Relaxed structures: Hg3STe2

A uniaxial stress strained Hg3STe2 along [0001]. Positive strain is tensile. Indices refer to the conventional cell of the ordered crystal (P3m1). On the cubic axes of the simpler crystal in which S and Te aren't told apart, [0001] is of the type <111>. The atoms and the rest of the lattice relaxed, so that the only stress is the imposed one.

Hg3STe2 (P3m1), relaxed in LDA (Quantum ESPRESSO):
{"group": "P3m1", "cell": {"a": 4.415, "c": 10.845}, "sites": [["Hg", "1a", 0, 0, 0.9779], ["Hg", "1b", "1/3", "2/3", 0.6893], ["Hg", "1c", "2/3", "1/3", 0.3353], ["S", "1b", "1/3", "2/3", 0.9206], ["Te", "1a", 0, 0, 0.2369], ["Te", "1c", "2/3", "1/3", 0.5901]]}

Hg3STe2 (P3m1), relaxed in PBE+D3 (CP2K):
{"group": "P3m1", "cell": {"a": 4.502, "c": 11.055}, "sites": [["Hg", "1a", 0, 0, 0.9766], ["Hg", "1b", "1/3", "2/3", 0.6901], ["Hg", "1c", "2/3", "1/3", 0.3354], ["S", "1b", "1/3", "2/3", 0.9212], ["Te", "1a", 0, 0, 0.2363], ["Te", "1c", "2/3", "1/3", 0.5904]]}

Hg3STe2 (P3m1), -0.75% uniaxial strain along [0001], relaxed in PBEsol (VASP):
{"group": "P3m1", "cell": {"a": 4.475, "c": 10.861}, "sites": [["Hg", "1a", 0, 0, 0.9792], ["Hg", "1b", "1/3", "2/3", 0.6868], ["Hg", "1c", "2/3", "1/3", 0.3344], ["S", "1b", "1/3", "2/3", 0.9202], ["Te", "1a", 0, 0, 0.2387], ["Te", "1c", "2/3", "1/3", 0.5907]]}

Hg3STe2 (P3m1), -0.75% uniaxial strain along [0001], relaxed in LDA (Quantum ESPRESSO):
{"group": "P3m1", "cell": {"a": 4.426, "c": 10.763}, "sites": [["Hg", "1a", 0, 0, 0.977], ["Hg", "1b", "1/3", "2/3", 0.6887], ["Hg", "1c", "2/3", "1/3", 0.3345], ["S", "1b", "1/3", "2/3", 0.9216], ["Te", "1a", 0, 0, 0.2375], ["Te", "1c", "2/3", "1/3", 0.5908]]}

Hg3STe2 (P3m1), -0.75% uniaxial strain along [0001], relaxed in PBE+D3 (CP2K):
{"group": "P3m1", "cell": {"a": 4.513, "c": 10.972}, "sites": [["Hg", "1a", 0, 0, 0.9757], ["Hg", "1b", "1/3", "2/3", 0.6895], ["Hg", "1c", "2/3", "1/3", 0.3346], ["S", "1b", "1/3", "2/3", 0.9223], ["Te", "1a", 0, 0, 0.2369], ["Te", "1c", "2/3", "1/3", 0.5911]]}

Hg3STe2 (P3m1), +0.75% uniaxial strain along [0001], relaxed in PBEsol (VASP):
{"group": "P3m1", "cell": {"a": 4.454, "c": 11.025}, "sites": [["Hg", "1a", 0, 0, 0.9804], ["Hg", "1b", "1/3", "2/3", 0.6883], ["Hg", "1c", "2/3", "1/3", 0.3359], ["S", "1b", "1/3", "2/3", 0.9188], ["Te", "1a", 0, 0, 0.2374], ["Te", "1c", "2/3", "1/3", 0.5893]]}

Hg3STe2 (P3m1), +0.75% uniaxial strain along [0001], relaxed in LDA (Quantum ESPRESSO):
{"group": "P3m1", "cell": {"a": 4.405, "c": 10.926}, "sites": [["Hg", "1a", 0, 0, 0.9787], ["Hg", "1b", "1/3", "2/3", 0.6899], ["Hg", "1c", "2/3", "1/3", 0.3361], ["S", "1b", "1/3", "2/3", 0.9196], ["Te", "1a", 0, 0, 0.2364], ["Te", "1c", "2/3", "1/3", 0.5893]]}

Hg3STe2 (P3m1), +0.75% uniaxial strain along [0001], relaxed in PBE+D3 (CP2K):
{"group": "P3m1", "cell": {"a": 4.492, "c": 11.138}, "sites": [["Hg", "1a", 0, 0, 0.9775], ["Hg", "1b", "1/3", "2/3", 0.6907], ["Hg", "1c", "2/3", "1/3", 0.3362], ["S", "1b", "1/3", "2/3", 0.9203], ["Te", "1a", 0, 0, 0.2357], ["Te", "1c", "2/3", "1/3", 0.5897]]}

Hg3STe2 (P3m1), +1.5% uniaxial strain along [0001], relaxed in PBEsol (VASP):
{"group": "P3m1", "cell": {"a": 4.443, "c": 11.107}, "sites": [["Hg", "1a", 0, 0, 0.9809], ["Hg", "1b", "1/3", "2/3", 0.689], ["Hg", "1c", "2/3", "1/3", 0.3366], ["S", "1b", "1/3", "2/3", 0.918], ["Te", "1a", 0, 0, 0.2368], ["Te", "1c", "2/3", "1/3", 0.5886]]}

Hg3STe2 (P3m1), +1.5% uniaxial strain along [0001], relaxed in LDA (Quantum ESPRESSO):
{"group": "P3m1", "cell": {"a": 4.394, "c": 11.007}, "sites": [["Hg", "1a", 0, 0, 0.9795], ["Hg", "1b", "1/3", "2/3", 0.6905], ["Hg", "1c", "2/3", "1/3", 0.3368], ["S", "1b", "1/3", "2/3", 0.9187], ["Te", "1a", 0, 0, 0.2358], ["Te", "1c", "2/3", "1/3", 0.5886]]}

Hg3STe2 (P3m1), +1.5% uniaxial strain along [0001], relaxed in PBE+D3 (CP2K):
{"group": "P3m1", "cell": {"a": 4.481, "c": 11.221}, "sites": [["Hg", "1a", 0, 0, 0.9783], ["Hg", "1b", "1/3", "2/3", 0.6913], ["Hg", "1c", "2/3", "1/3", 0.337], ["S", "1b", "1/3", "2/3", 0.9193], ["Te", "1a", 0, 0, 0.2352], ["Te", "1c", "2/3", "1/3", 0.589]]}

Hg3STe2 (P3m1), +1.5% uniaxial strain along [0001], other dimensions held, relaxed in PBEsol (VASP):
{"group": "P3m1", "cell": {"a": 4.465, "c": 11.107}, "sites": [["Hg", "1a", 0, 0, 0.9811], ["Hg", "1b", "1/3", "2/3", 0.6884], ["Hg", "1c", "2/3", "1/3", 0.3362], ["S", "1b", "1/3", "2/3", 0.9179], ["Te", "1a", 0, 0, 0.2374], ["Te", "1c", "2/3", "1/3", 0.589]]}

Hg3STe2 (P3m1), +1.5% uniaxial strain along [0001], other dimensions held, relaxed in LDA (Quantum ESPRESSO):
{"group": "P3m1", "cell": {"a": 4.415, "c": 11.007}, "sites": [["Hg", "1a", 0, 0, 0.9795], ["Hg", "1b", "1/3", "2/3", 0.69], ["Hg", "1c", "2/3", "1/3", 0.3365], ["S", "1b", "1/3", "2/3", 0.9187], ["Te", "1a", 0, 0, 0.2364], ["Te", "1c", "2/3", "1/3", 0.589]]}

Hg3STe2 (P3m1), +1.5% uniaxial strain along [0001], other dimensions held, relaxed in PBE+D3 (CP2K):
{"group": "P3m1", "cell": {"a": 4.502, "c": 11.221}, "sites": [["Hg", "1a", 0, 0, 0.9783], ["Hg", "1b", "1/3", "2/3", 0.6908], ["Hg", "1c", "2/3", "1/3", 0.3366], ["S", "1b", "1/3", "2/3", 0.9194], ["Te", "1a", 0, 0, 0.2357], ["Te", "1c", "2/3", "1/3", 0.5893]]}
